Relaxed structures: AuCuMn2Sb2

A uniaxial stress strained AuCuMn2Sb2 along [001]. Positive strain is tensile. Indices refer to the conventional cell of the ordered crystal (Cm). On the cubic axes of the simpler crystal in which Cu and Au aren't told apart, [001] is of the type <211>. The atoms and the rest of the lattice relaxed, so that the only stress is the imposed one.

AuCuMn2Sb2 (Cm), -0.5% uniaxial strain along [001], spin-polarized, relaxed in PBE (VASP):
{"group": "Cm", "cell": {"a": 7.646, "b": 4.45, "c": 7.636, "beta": 108.53}, "sites": [["Au", "2a", 0.3713, 0.5, 0.6265], ["Cu", "2a", 0.3788, 0, 0.1239], ["Mn", "2a", 0.2497, 0, 0.7612], ["Mn", "2a", 0.2498, 0.5, 0.2408], ["Sb", "2a", 0.0086, 0, 0.0141], ["Sb", "2a", 0.4918, 0, 0.4835]]}

AuCuMn2Sb2 (Cm), +0.5% uniaxial strain along [001], spin-polarized, relaxed in PBE (VASP):
{"group": "Cm", "cell": {"a": 7.641, "b": 4.43, "c": 7.713, "beta": 108.95}, "sites": [["Au", "2a", 0.3723, 0.5, 0.6267], ["Cu", "2a", 0.3778, 0, 0.1237], ["Mn", "2a", 0.2501, 0.5, 0.2427], ["Mn", "2a", 0.2512, 0, 0.7627], ["Sb", "2a", 0.007, 0, 0.0126], ["Sb", "2a", 0.4916, 0, 0.4816]]}

AuCuMn2Sb2 (Cm), +1% uniaxial strain along [001], spin-polarized, relaxed in PBE (VASP):
{"group": "Cm", "cell": {"a": 7.64, "b": 4.419, "c": 7.751, "beta": 109.17}, "sites": [["Au", "2a", 0.3728, 0.5, 0.6268], ["Cu", "2a", 0.3773, 0, 0.1236], ["Mn", "2a", 0.2502, 0.5, 0.2435], ["Mn", "2a", 0.2519, 0, 0.7634], ["Sb", "2a", 0.0063, 0, 0.012], ["Sb", "2a", 0.4915, 0, 0.4807]]}

AuCuMn2Sb2 (Cm), +1% uniaxial strain along [001], other dimensions held, spin-polarized, relaxed in PBE (VASP):
{"group": "Cm", "cell": {"a": 7.65, "b": 4.44, "c": 7.751, "beta": 108.91}, "sites": [["Au", "2a", 0.1273, 0, 0.3733], ["Cu", "2a", 0.1227, 0.5, 0.8763], ["Mn", "2a", 0.2481, 0.5, 0.2371], ["Mn", "2a", 0.2499, 0, 0.7564], ["Sb", "2a", 0.0084, 0.5, 0.5189], ["Sb", "2a", 0.4937, 0.5, 0.988]]}
